Relaxed structures: Ta2VW3

Films of Ta2VW3 with (010) faces were cut to different thicknesses. Each has the bulk's composition, and bare surfaces. Indices refer to the conventional cell of the ordered crystal (Cmmm). The in-plane lattice was held at the bulk's, and all atoms relaxed.

The (010) surface of Ta2VW3 (Cmmm), 4.5 Å film, relaxed in PBEsol (GPAW):
12
Lattice="13.2806 0 0 0 3.1627 0 0 0 15.2597" pbc="T T F"
Ta 4.333 1.581 6.496
Ta 8.948 1.581 6.496
W 2.088 0 6.607
W 11.192 0 6.607
V 0 1.581 6.63
W 6.64 0 6.653
V 0 0 8.63
W 6.64 1.581 8.607
W 2.088 1.581 8.653
W 11.192 1.581 8.653
Ta 4.333 0 8.763
Ta 8.948 0 8.763

The (010) surface of Ta2VW3 (Cmmm), 6.8 Å film, relaxed in PBEsol (GPAW):
18
Lattice="13.2806 0 0 0 3.1627 0 0 0 17.5194" pbc="T T F"
Ta 4.366 1.581 6.442
Ta 8.915 1.581 6.442
W 2.079 0 6.595
W 6.64 0 6.584
W 11.202 0 6.595
V 0 1.581 6.653
V 0 0 8.76
Ta 4.375 0 8.76
Ta 8.906 0 8.76
W 2.126 1.581 8.76
W 6.64 1.581 8.76
W 11.155 1.581 8.76
W 2.079 0 10.925
W 6.64 0 10.935
W 11.202 0 10.925
V 0 1.581 10.866
Ta 4.366 1.581 11.078
Ta 8.915 1.581 11.078

The (010) surface of Ta2VW3 (Cmmm), 9.0 Å film, relaxed in PBEsol (GPAW):
24
Lattice="13.2806 0 0 0 3.1627 0 0 0 19.7791" pbc="T T F"
Ta 4.35 1.581 6.448
Ta 8.93 1.581 6.448
W 2.057 0 6.629
W 6.64 0 6.607
W 11.223 0 6.629
V 0 1.581 6.67
Ta 4.376 0 8.727
Ta 8.905 0 8.727
W 6.64 1.581 8.744
V 0 0 8.794
W 2.109 1.581 8.769
W 11.171 1.581 8.769
W 2.109 0 11.01
W 6.64 0 11.035
W 11.171 0 11.01
V 0 1.581 10.985
Ta 4.376 1.581 11.052
Ta 8.905 1.581 11.052
V 0 0 13.109
W 2.057 1.581 13.15
W 11.223 1.581 13.15
W 6.64 1.581 13.172
Ta 4.35 0 13.331
Ta 8.93 0 13.331
